TaMo2 (Fd-3m)

TaMo2 was derived from TaCr2 (Fd-3m) by replacing Cr by Mo.

Our DFT code relaxed the cell in r2SCAN, with our DFT code's soft PAW datasets, plane waves to 500 eV, Gaussian smearing of 0.1 eV. That geometry also served for rev-vdW-DF2+SOC (VASP). A copy was also relaxed with the hybrid HSE06 (our DFT code) and PBEsol (our DFT code).

Computing times, on virtual CPUs of a shared AMD EPYC server
Method | k-points | One run
r2SCAN (our DFT code) | 10×10×10 | 36 s on 1 CPU
r2SCAN (VASP) | 10×10×10 | not given
PBEsol (our DFT code) | 10×10×10 | 29 s on 1 CPU
rev-vdW-DF2+SOC (VASP) | 10×10×10 | not given
r2SCAN+rVV10 (VASP) | 10×10×10 | not given
rMS-RPBEl (VASP) | 10×10×10 | not given
MN12-SX (VASP) | 8×8×8 | not given
HSE06 (our DFT code) | 8×8×8 | 64 s on 6 CPUs
RPA@r2SCAN (VASP) | n/a | not given
PBEsol+DMFT (w2dynamics) | 14×14×14 | not given
One run is the wall time to compute the 6-atom cell from scratch, at fixed geometry with those k-points, plus any analysis of its bands, orbitals and charges, which differs between methods. MN12-SX (VASP) takes its exact exchange from every second k-point along each axis. The RPA's time for a cell covers about twenty starts of its program, on the primitive cell and several k-meshes, which count as one run. DMFT's k-points and times are for primitive cells, which can have fewer atoms, and one run covers its bands and all the iterations of its loop.

HSE06 tends to make a metal's bands too wide and its moments too large, so a GGA is often nearer to measurement. The density of states is a broadened average over interpolated bands, and can be 20% or more from the value at the Fermi level itself.

The crystal is cubic (Fd-3m). Its primitive cell in extended XYZ format, in Å:
6
Lattice="0 3.7039 3.7039 3.7039 0 3.7039 3.7039 3.7039 0" pbc="T T T"
Mo 0.926 0.926 0.926
Mo 0.926 2.778 2.778
Mo 2.778 2.778 0.926
Mo 2.778 0.926 2.778
Ta 5.556 5.556 5.556
Ta 3.704 3.704 3.704

At 0 K, PBEsol finds no imaginary vibration at the zone centre. In r2SCAN it is unstable against its elements. The RPA's numerical error is about 5 meV per atom in a crystal with a clear gap and 15 in one without, or at times three times that, so it doesn't resolve smaller differences. In RPA@r2SCAN (VASP), at the r2SCAN geometry, this crystal's formation energy from the elements is 0.063 eV/atom.

Property | Method and value
Formation energy (eV/atom) | r2SCAN gives 0.043, HSE06 gives 0.025, PBEsol gives 0.054
Volume per atom (Å³) | r2SCAN gives 16.94, HSE06 gives 16.78, PBEsol gives 16.63
Bulk modulus (GPa) | r2SCAN gives 246, HSE06 gives 256, PBEsol gives 250
Density of states at E_F (states/eV per atom) | r2SCAN gives 0.94, HSE06 gives 0.68, PBEsol gives 1.08, rev-vdW-DF2+SOC gives 1.09
Shear modulus (GPa) | r2SCAN gives 58, PBEsol gives 57
Debye temperature from elasticity (K) | r2SCAN gives 287, PBEsol gives 282
Highest phonon at Γ (cm⁻¹) | HSE06 gives 372, PBEsol gives 370

It has no band gap in r2SCAN, and the states at the Fermi level are mainly Mo d and Ta d. It has none in MN12-SX or HSE06 either. Dynamical mean-field theory (PBEsol+DMFT in w2dynamics; U = 3.2 eV and J = 0.53 eV on Mo d) describes the paramagnet at 600 K. Such results depend on U and J. The paramagnet is a Fermi liquid. It has a mass enhancement of 1.1 and no large unscreened d moment.